CrNi2B3 (Amm2)

The starting structure is that of NiB (Cmcm), with 1/3 of the Ni replaced by Cr in one ordered arrangement.

Method
PBEsol: plane-wave DFT (VASP), gave the structure
MACE-MPA-0: machine-learned potential, relaxed for itself
SCAN: meta-GGA DFT (VASP), at the PBEsol geometry

Computing times, on virtual CPUs of a shared server
Method | k-points | One run
PBEsol (VASP) | 4×11×11 | 1.8 min on 8 CPUs
SCAN (VASP) | 4×11×11 | 6.4 min on 12 CPUs
MACE-MPA-0 | n/a | under 1 s on 1 CPU
One run is the wall time to compute the 12-atom cell from scratch, at fixed geometry with those k-points, plus any analysis of its bands, orbitals and charges, which differs between methods.

The density of states is a broadened average over interpolated bands, and can be 20% or more from the value at the Fermi level itself. The properties listed below are for a state with no moment on Cr or Ni.

Structure
The crystal is orthorhombic, Amm2 (No. 38), with a = 8.794 Å, b = 2.951 Å, c = 7.391 Å. Its sites are B 4c (0.331, 0, 0.569), 2b (1/2, 0, 0.428), 2a (0, 0, 0.571), 4c (0.167, 0, 0.430); Cr 4c (0.165, 0, 0.142); Ni 4c (0.338, 0, 0.858), 2b (1/2, 0, 0.144), 2a (0, 0, 0.859).

Properties
Property | PBEsol | MACE-MPA-0 | SCAN
Formation energy (eV/atom) | −0.346 | −0.263 | n/a
Volume per atom (Å³) | 7.99 | 8.09 | n/a
Bulk modulus (GPa) | n/a | 237 | n/a
Density of states within 0.4 eV of E_F (states/eV per atom) | 0.53 | n/a | 0.47

It has no band gap in PBEsol, and the states at the Fermi level are mainly Cr d and Ni d.

Stability
At 0 K, MACE-MPA-0 finds no imaginary vibration in a supercell of 48 atoms.